Relaxed structures: HfTiS2Se2

The amount of As in HfTiS2Se2 was varied, by putting it in place of one Se atom in cells of 24 and 12 atoms. In each cell the atoms and the lattice relaxed.

As substituting for Se in HfTiS2Se2 (P2/m), 12.5% As, relaxed in PBE+D3(BJ):
24
Lattice="-5.775 0 6.118 5.8186 0 6.1625 -5.7968 7.0348 -0.0223" pbc="T T T"
Hf -0.002 0.003 0.015
Se -1.64 1.759 1.082
S -4.403 3.512 2.075
S -4.4 7.015 2.074
Ti -5.791 5.261 3.046
Ti 0.055 1.759 3.128
S -1.375 3.526 4.034
S -7.172 7.026 4.012
Se -4.147 1.759 5.019
As 1.693 1.759 5.023
Se -4.148 5.286 5.011
Hf 0.018 0.013 6.129
Hf -5.777 3.515 6.133
Hf 0.018 3.505 6.129
Se -7.41 5.286 7.211
Se -1.613 5.266 7.233
Se -1.618 1.759 7.255
S 1.416 0.006 8.238
S -4.378 3.537 8.214
Ti 0.031 1.759 9.207
Ti -5.769 5.291 9.186
S -1.362 0.01 10.189
S -1.362 3.507 10.189
Se -4.126 5.266 11.151

As substituting for Se in HfTiS2Se2 (P2/m), 25% As, relaxed in PBE+D3(BJ):
12
Lattice="-5.7615 3.5011 -0.0065 5.7615 3.5011 0.0065 -0.0055 -3.5011 -6.1297" pbc="T T T"
Hf -0.01 0.002 -6.126
Hf -0.01 3.499 -6.126
Se -1.657 -1.751 -5.068
Se -1.648 1.751 -5.023
S 1.385 0.008 -4.03
S 1.385 3.493 -4.03
Ti 0.009 1.751 -3.079
Ti 0.001 5.252 -3.011
S -1.406 0.015 -2.092
S -1.406 3.486 -2.092
Se 1.64 1.751 -1.098
As 1.677 5.252 -1.132
